Relaxed structures: Sr2MgBi2

In Sr2MgBi2, a fraction x of the Bi atoms was replaced by P. Every composition used one cell of 10 atoms with 4 of these sites, and the atoms and the lattice relaxed.

Sr4Mg2Bi3P (Cm), relaxed in PBEsol (VASP):
{"group": "Cm", "cell": {"a": 17.3, "b": 4.664, "c": 8.121, "beta": 90.94}, "sites": [["Bi", "2a", 0.0676, 0.5, 0.7137], ["Bi", "2a", 0.177, 0, 0.2623], ["Bi", "2a", 0.4293, 0, 0.2115], ["Mg", "2a", 0.092, 0.5, 0.3497], ["Mg", "2a", 0.4017, 0, 0.8415], ["P", "2a", 0.3356, 0.5, 0.767], ["Sr", "2a", 0.0306, 0, 0.0022], ["Sr", "2a", 0.2156, 0, 0.6648], ["Sr", "2a", 0.2925, 0.5, 0.1231], ["Sr", "2a", 0.458, 0.5, 0.5093]]}

Sr2MgBiP (Cmc21), relaxed in PBEsol (VASP):
{"group": "Cmc2_1", "cell": {"a": 4.512, "b": 16.709, "c": 8.044}, "sites": [["Bi", "4a", 0, 0.4254, 0.2177], ["Mg", "4a", 0, 0.4018, 0.8479], ["P", "4a", 0, 0.1671, 0.2678], ["Sr", "4a", 0, 0.039, 0.0127], ["Sr", "4a", 0, 0.2221, 0.6264]]}

Sr4Mg2BiP3 (Cm), relaxed in PBEsol (VASP):
{"group": "Cm", "cell": {"a": 16.49, "b": 4.404, "c": 7.799, "beta": 91.45}, "sites": [["Bi", "2a", 0.4316, 0, 0.7883], ["Mg", "2a", 0.098, 0.5, 0.6373], ["Mg", "2a", 0.4048, 0, 0.1631], ["P", "2a", 0.0623, 0.5, 0.2981], ["P", "2a", 0.1674, 0, 0.7285], ["P", "2a", 0.3284, 0.5, 0.2348], ["Sr", "2a", 0.0458, 0, 0.0074], ["Sr", "2a", 0.211, 0, 0.3571], ["Sr", "2a", 0.2845, 0.5, 0.8562], ["Sr", "2a", 0.4662, 0.5, 0.4842]]}

Sr2MgP2 (Cmc21), relaxed in PBEsol (VASP):
{"group": "Cmc2_1", "cell": {"a": 4.299, "b": 16.253, "c": 7.501}, "sites": [["Mg", "4a", 0, 0.4052, 0.6509], ["P", "4a", 0, 0.1716, 0.233], ["P", "4a", 0, 0.4413, 0.3018], ["Sr", "4a", 0, 0.0389, 0.5022], ["Sr", "4a", 0, 0.2039, 0.8396]]}
